Relaxed structures: GeSi7

In strained GeSi7, one Si atom in 28 (site 1 of 3) was replaced by Al, P or As. All runs used one cell of 32 atoms, in which the atoms and the lattice normal to the strained plane relaxed.

GeSi7 (R3), under -1.5% of biaxial strain in the (0001) plane ({111} on the underlying cubic axes), relaxed in PBEsol (GPAW):
{"group": "R3", "cell": {"a": 9.27, "c": 5.802}, "sites": [["Ge", "3a", 0, 0, 0.7965], ["Si", "3a", 0, 0, 0.2099], ["Si", "9b", 0.0252, 0.2635, 0.2683], ["Si", "9b", 0.0953, 0.6991, 0.3962]]}

Al substituting for Si (site 1 of 3) in GeSi7 (R3), under -1.5% of biaxial strain in the (0001) plane ({111} on the underlying cubic axes), 1 in 28, relaxed in PBEsol (GPAW):
{"group": "R3", "cell": {"a": 9.27, "c": 23.177}, "sites": [["Al", "3a", 0, 0, 0.2043], ["Ge", "3a", 0, 0, 0.0502], ["Ge", "3a", 0, 0, 0.3149], ["Ge", "3a", 0, 0, 0.5442], ["Ge", "3a", 0, 0, 0.802], ["Si", "3a", 0, 0, 0.4379], ["Si", "3a", 0, 0, 0.6983], ["Si", "3a", 0, 0, 0.947], ["Si", "9b", 0.0181, 0.7539, 0.5648], ["Si", "9b", 0.0319, 0.7626, 0.068], ["Si", "9b", 0.035, 0.7624, 0.3176], ["Si", "9b", 0.0473, 0.7701, 0.8184], ["Si", "9b", 0.08, 0.4029, 0.8521], ["Si", "9b", 0.0931, 0.403, 0.0988], ["Si", "9b", 0.0942, 0.4058, 0.3489], ["Si", "9b", 0.1058, 0.3986, 0.5985]]}

P substituting for Si (site 1 of 3) in GeSi7 (R3), under -1.5% of biaxial strain in the (0001) plane ({111} on the underlying cubic axes), 1 in 28, relaxed in PBEsol (GPAW):
{"group": "R3", "cell": {"a": 9.27, "c": 23.164}, "sites": [["Ge", "3a", 0, 0, 0.0492], ["Ge", "3a", 0, 0, 0.3007], ["Ge", "3a", 0, 0, 0.5512], ["Ge", "3a", 0, 0, 0.8018], ["P", "3a", 0, 0, 0.1976], ["Si", "3a", 0, 0, 0.4474], ["Si", "3a", 0, 0, 0.6978], ["Si", "3a", 0, 0, 0.9456], ["Si", "9b", 0.0298, 0.7609, 0.0664], ["Si", "9b", 0.0299, 0.7597, 0.8171], ["Si", "9b", 0.0353, 0.7623, 0.3169], ["Si", "9b", 0.0365, 0.7659, 0.5674], ["Si", "9b", 0.0914, 0.4045, 0.6006], ["Si", "9b", 0.0936, 0.4044, 0.351], ["Si", "9b", 0.0971, 0.4013, 0.1003], ["Si", "9b", 0.0999, 0.4055, 0.8499]]}

As substituting for Si (site 1 of 3) in GeSi7 (R3), under -1.5% of biaxial strain in the (0001) plane ({111} on the underlying cubic axes), 1 in 28, relaxed in PBEsol (GPAW):
{"group": "R3", "cell": {"a": 9.27, "c": 23.26}, "sites": [["As", "3a", 0, 0, 0.1973], ["Ge", "3a", 0, 0, 0.05], ["Ge", "3a", 0, 0, 0.3039], ["Ge", "3a", 0, 0, 0.5505], ["Ge", "3a", 0, 0, 0.8011], ["Si", "3a", 0, 0, 0.4469], ["Si", "3a", 0, 0, 0.6977], ["Si", "3a", 0, 0, 0.9469], ["Si", "9b", 0.0292, 0.7599, 0.8171], ["Si", "9b", 0.0309, 0.7618, 0.0672], ["Si", "9b", 0.032, 0.7625, 0.5672], ["Si", "9b", 0.0327, 0.7606, 0.3175], ["Si", "9b", 0.0904, 0.3949, 0.8494], ["Si", "9b", 0.0954, 0.4042, 0.3501], ["Si", "9b", 0.0955, 0.4032, 0.6007], ["Si", "9b", 0.0962, 0.4034, 0.0993]]}
